Relaxed structures: Hg3Zn5S5Se3

In Hg3Zn5S5Se3, every Zn atom was replaced by Be, Mg or Cd. Each began in the structure of Hg3Zn5S5Se3, and the atoms and the lattice relaxed within its symmetry.

Hg3Be5S5Se3 (P3m1), unstable to distortion according to a learned potential, relaxed in PBEsol:
{"group": "P3m1", "cell": {"a": 3.692, "c": 25.582}, "sites": [["Be", "1a", 0, 0, 0.6313], ["Be", "1a", 0, 0, 0.853], ["Be", "1b", "1/3", "2/3", 0.5254], ["Be", "1c", "2/3", "1/3", 0.1161], ["Be", "1c", "2/3", "1/3", 0.7471], ["Hg", "1a", 0, 0, 0.2473], ["Hg", "1b", "1/3", "2/3", 0.9969], ["Hg", "1c", "2/3", "1/3", 0.4054], ["S", "1b", "1/3", "2/3", 0.0924], ["S", "1b", "1/3", "2/3", 0.6067], ["S", "1c", "2/3", "1/3", 0.1962], ["S", "1c", "2/3", "1/3", 0.5014], ["S", "1c", "2/3", "1/3", 0.8285], ["Se", "1a", 0, 0, 0.3468], ["Se", "1a", 0, 0, 0.7174], ["Se", "1a", 0, 0, 0.9386]]}

Hg3Mg5S5Se3 (P3m1), relaxed in PBEsol:
{"group": "P3m1", "cell": {"a": 4.139, "c": 26.801}, "sites": [["Hg", "1a", 0, 0, 0.2451], ["Hg", "1b", "1/3", "2/3", 0.0034], ["Hg", "1c", "2/3", "1/3", 0.3838], ["Mg", "1a", 0, 0, 0.6216], ["Mg", "1a", 0, 0, 0.8675], ["Mg", "1b", "1/3", "2/3", 0.5033], ["Mg", "1c", "2/3", "1/3", 0.1222], ["Mg", "1c", "2/3", "1/3", 0.751], ["S", "1b", "1/3", "2/3", 0.0978], ["S", "1b", "1/3", "2/3", 0.595], ["S", "1c", "2/3", "1/3", 0.2137], ["S", "1c", "2/3", "1/3", 0.4784], ["S", "1c", "2/3", "1/3", 0.8422], ["Se", "1a", 0, 0, 0.344], ["Se", "1a", 0, 0, 0.7178], ["Se", "1a", 0, 0, 0.9637]]}

Hg3Cd5S5Se3 (P3m1), relaxed in PBEsol:
{"group": "P3m1", "cell": {"a": 4.199, "c": 27.455}, "sites": [["Cd", "1a", 0, 0, 0.6209], ["Cd", "1a", 0, 0, 0.8718], ["Cd", "1b", "1/3", "2/3", 0.5004], ["Cd", "1c", "2/3", "1/3", 0.1247], ["Cd", "1c", "2/3", "1/3", 0.7519], ["Hg", "1a", 0, 0, 0.2461], ["Hg", "1b", "1/3", "2/3", 0.0046], ["Hg", "1c", "2/3", "1/3", 0.3799], ["S", "1b", "1/3", "2/3", 0.0968], ["S", "1b", "1/3", "2/3", 0.5926], ["S", "1c", "2/3", "1/3", 0.217], ["S", "1c", "2/3", "1/3", 0.4722], ["S", "1c", "2/3", "1/3", 0.8438], ["Se", "1a", 0, 0, 0.343], ["Se", "1a", 0, 0, 0.7169], ["Se", "1a", 0, 0, 0.9679]]}

Hg3Cd5S5Se3 (P3m1), held on the lattice of Hg3Zn5S5Se3, relaxed in r2SCAN:
{"group": "P3m1", "cell": {"a": 3.989, "c": 26.693}, "sites": [["Cd", "1a", 0, 0, 0.6211], ["Cd", "1a", 0, 0, 0.8721], ["Cd", "1b", "1/3", "2/3", 0.501], ["Cd", "1c", "2/3", "1/3", 0.1252], ["Cd", "1c", "2/3", "1/3", 0.7527], ["Hg", "1a", 0, 0, 0.2471], ["Hg", "1b", "1/3", "2/3", 0.0062], ["Hg", "1c", "2/3", "1/3", 0.3817], ["S", "1b", "1/3", "2/3", 0.0967], ["S", "1b", "1/3", "2/3", 0.5919], ["S", "1c", "2/3", "1/3", 0.216], ["S", "1c", "2/3", "1/3", 0.4723], ["S", "1c", "2/3", "1/3", 0.843], ["Se", "1a", 0, 0, 0.3418], ["Se", "1a", 0, 0, 0.7153], ["Se", "1a", 0, 0, 0.9662]]}

Hg3Cd5S5Se3 (P3m1), held on the lattice of Hg3Zn5S5Se3, relaxed in PBEsol:
{"group": "P3m1", "cell": {"a": 3.963, "c": 26.5}, "sites": [["Cd", "1a", 0, 0, 0.621], ["Cd", "1a", 0, 0, 0.8719], ["Cd", "1b", "1/3", "2/3", 0.5011], ["Cd", "1c", "2/3", "1/3", 0.1252], ["Cd", "1c", "2/3", "1/3", 0.7527], ["Hg", "1a", 0, 0, 0.2469], ["Hg", "1b", "1/3", "2/3", 0.0062], ["Hg", "1c", "2/3", "1/3", 0.3818], ["S", "1b", "1/3", "2/3", 0.0968], ["S", "1b", "1/3", "2/3", 0.5921], ["S", "1c", "2/3", "1/3", 0.2161], ["S", "1c", "2/3", "1/3", 0.4724], ["S", "1c", "2/3", "1/3", 0.8431], ["Se", "1a", 0, 0, 0.3418], ["Se", "1a", 0, 0, 0.7153], ["Se", "1a", 0, 0, 0.9661]]}
